Relaxed structures: B3N2P

In B3N2P, one N atom in 8 (site 3 of 3) was replaced by C, O or S. All runs used one cell of 24 atoms, in which the atoms and the lattice relaxed.

C substituting for N (site 3 of 3) in B3N2P (C222), 1 in 8, relaxed in r2SCAN:
24
Lattice="3.9389 -0.0283 4.02 -3.9389 0.0283 4.02 2.012 -5.9086 0" pbc="T T T"
B 1.094 -0.869 0.892
B 0.92 -5.007 0.968
P 2.008 -3.948 2.015
P 0.027 -1.936 2.028
C 1.969 -0.014 2.06
B -0.855 -5.011 3.058
B 3.079 -5.031 3.08
B -1.072 -0.869 3.058
B 2.872 -0.906 3.08
B 1.014 -2.944 3.238
N 1.996 -5.9 4.021
N 0.034 -4.01 3.996
N -1.961 -1.87 3.996
N -3.923 0.02 4.021
N 3.957 -4.029 4.051
N 1.994 -1.908 4.051
B 2.975 -2.968 4.796
B -0.963 -2.94 4.783
B 0.918 -5.039 4.912
B 1.092 -0.902 4.988
P 1.985 -3.972 6.048
P 0.004 -1.961 6.035
N 1.969 -0.014 6.028
B 0.998 -2.965 7.258

C substituting for N (site 3 of 3) in B3N2P (C222), 1 in 8, relaxed in r2SCAN+D4:
24
Lattice="3.9288 -0.0282 4.0117 -3.9288 0.0282 4.0117 2.0067 -5.8939 0" pbc="T T T"
B 1.092 -0.867 0.89
B 0.918 -4.995 0.966
P 2.003 -3.938 2.011
P 0.027 -1.932 2.024
C 1.964 -0.014 2.055
B -0.853 -4.999 3.052
B 3.071 -5.019 3.074
B -1.069 -0.867 3.052
B 2.865 -0.903 3.074
B 1.012 -2.937 3.232
N 1.991 -5.886 4.013
N 0.033 -4.001 3.987
N 3.947 -4.02 4.043
N -1.956 -1.865 3.987
N 1.989 -1.902 4.043
N -3.914 0.02 4.013
B 2.968 -2.961 4.787
B -0.961 -2.933 4.772
B 0.915 -5.027 4.901
B 1.089 -0.899 4.977
P 1.979 -3.962 6.035
P 0.003 -1.956 6.023
N 1.964 -0.014 6.016
B 0.995 -2.957 7.243

O substituting for N (site 3 of 3) in B3N2P (C222), 1 in 8, spin-polarized, relaxed in r2SCAN:
24
Lattice="3.9029 0.0306 4.1935 -3.9029 -0.0306 4.1935 1.9056 -5.8369 0" pbc="T T T"
B 0.884 -4.972 1.085
P 2.071 -3.979 2.141
P 0.099 -1.89 2.104
N -1.951 -0.015 2.142
B -0.93 -4.95 3.159
B -1.068 -0.918 3.159
B 1.023 -2.908 3.371
B 3.003 -4.921 3.507
B 2.806 -0.885 3.507
N -0.007 -3.907 4.094
N -1.99 -1.96 4.094
N 1.967 -5.807 4.221
N 3.841 0.001 4.221
N 3.882 -3.926 4.341
N 1.926 -1.88 4.341
B 0.834 -4.949 4.99
B -0.999 -2.934 4.979
B -2.832 -0.918 4.99
B 2.904 -2.903 5.165
B 1.022 -0.864 5.279
O -1.951 -0.015 5.557
P 1.806 -3.947 6.298
P -0.165 -1.858 6.335
B 0.883 -2.929 7.564

O substituting for N (site 3 of 3) in B3N2P (C222), 1 in 8, spin-polarized, relaxed in PBEsol:
24
Lattice="3.8819 0.0321 4.1829 -3.8819 -0.0321 4.1829 1.8928 -5.8087 0" pbc="T T T"
B 0.874 -4.949 1.082
P 2.066 -3.959 2.138
P 0.102 -1.885 2.098
N -1.941 -0.016 2.132
B -0.934 -4.935 3.163
B -1.055 -0.906 3.163
B 1.024 -2.893 3.375
B 3 -4.912 3.491
B 2.775 -0.864 3.491
N -0.011 -3.891 4.081
N -1.978 -1.95 4.081
N 1.947 -5.787 4.204
N 3.827 0.011 4.204
N 3.862 -3.907 4.331
N 1.912 -1.87 4.331
B 0.827 -4.921 4.972
B -0.995 -2.92 4.953
B -2.817 -0.92 4.972
B 2.887 -2.888 5.143
B 1.019 -0.86 5.265
O -1.941 -0.016 5.564
P 1.79 -3.924 6.281
P -0.173 -1.85 6.321
B 0.869 -2.916 7.557

O substituting for N (site 3 of 3) in B3N2P (C222), 1 in 8, spin-polarized, relaxed in r2SCAN+D4:
24
Lattice="3.8922 0.0307 4.1833 -3.8922 -0.0307 4.1833 1.9001 -5.822 0" pbc="T T T"
B 0.88 -4.959 1.083
P 2.067 -3.969 2.137
P 0.1 -1.886 2.099
N -1.946 -0.015 2.136
B -0.93 -4.939 3.154
B -1.062 -0.914 3.154
B 1.021 -2.9 3.363
B 2.998 -4.913 3.496
B 2.795 -0.879 3.496
N -0.008 -3.898 4.083
N -1.985 -1.954 4.083
N 1.96 -5.794 4.209
N 3.833 0.003 4.209
N 3.872 -3.917 4.331
N 1.921 -1.874 4.331
B 0.832 -4.936 4.977
B -0.996 -2.926 4.965
B -2.824 -0.917 4.977
B 2.896 -2.896 5.152
B 1.02 -0.863 5.266
O -1.946 -0.015 5.548
P 1.801 -3.936 6.282
P -0.166 -1.853 6.32
B 0.879 -2.922 7.546

S substituting for N (site 3 of 3) in B3N2P (C222), 1 in 8, relaxed in r2SCAN:
24
Lattice="4.0456 -0.0052 4.0425 -4.0456 0.0052 4.0425 2.0305 -6.0366 0" pbc="T T T"
B 1.012 -1.036 0.806
B 0.865 -5.107 1.017
P 2.007 -3.998 2.008
P -0.01 -1.983 2.035
S 2.023 -0.003 2.023
B -0.886 -5.145 3.044
B -1.129 -0.887 3.044
B 3.013 -5.005 3.225
B 1.023 -2.966 3.235
B 3.063 -1.037 3.225
N 2.003 -5.976 4.029
N 0.019 -4.081 3.992
N -2.034 -1.95 3.992
N 4.024 -4.104 4.096
N 2.052 -1.938 4.096
B 1.019 -5 4.849
B -1.008 -3.016 4.808
B 3.038 -3.021 4.901
B 1.165 -0.929 5.059
P 2.041 -4.053 6.077
P 0.023 -2.039 6.05
N 2.023 -0.003 6.061
B 1.008 -3.071 7.277
N 0.027 -0.06 8.072

S substituting for N (site 3 of 3) in B3N2P (C222), 1 in 8, relaxed in PBEsol:
24
Lattice="4.0254 -0.0024 4.0321 -4.0254 0.0024 4.0321 2.0163 -6.0061 0" pbc="T T T"
B 1.006 -1.026 0.802
B 0.869 -5.097 1.002
P 1.996 -3.974 2.001
P -0.012 -1.978 2.032
S 2.013 -0.001 2.016
B -0.879 -5.121 3.041
B -1.13 -0.883 3.041
B 3.002 -4.979 3.22
B 1.017 -2.951 3.242
B 3.039 -1.029 3.22
N 1.999 -5.955 4.024
N 0.016 -4.063 3.98
N -2.025 -1.941 3.98
N 4.006 -4.079 4.085
N 2.036 -1.929 4.085
B 1.01 -4.98 4.834
B -1.005 -3.002 4.78
B 3.021 -3.004 4.873
B 1.147 -0.909 5.034
P 0.02 -2.032 6.033
N 2.013 -0.001 6.047
P 2.028 -4.028 6.064
B 0.999 -3.055 7.274
N 0.017 -0.051 8.056

S substituting for N (site 3 of 3) in B3N2P (C222), 1 in 8, relaxed in r2SCAN+D4:
24
Lattice="4.0392 -0.0076 4.0289 -4.0392 0.0076 4.0289 2.0309 -6.0213 0" pbc="T T T"
B 1.013 -1.034 0.802
B 0.861 -5.091 1.015
P 2.006 -3.987 2
P -0.008 -1.978 2.028
S 2.02 -0.004 2.018
B -0.885 -5.134 3.037
B -1.124 -0.88 3.037
B 3.009 -4.995 3.213
B 1.023 -2.958 3.226
B 3.061 -1.034 3.213
N 1.997 -5.962 4.013
N 0.019 -4.071 3.978
N -2.028 -1.943 3.978
N 4.018 -4.097 4.083
N 2.052 -1.932 4.083
B 1.018 -4.987 4.831
B -1.004 -3.007 4.789
B 3.035 -3.014 4.884
B 1.17 -0.931 5.043
P 0.025 -2.035 6.029
N 2.02 -0.004 6.041
P 2.039 -4.044 6.057
B 1.007 -3.064 7.254
N 0.034 -0.059 8.042
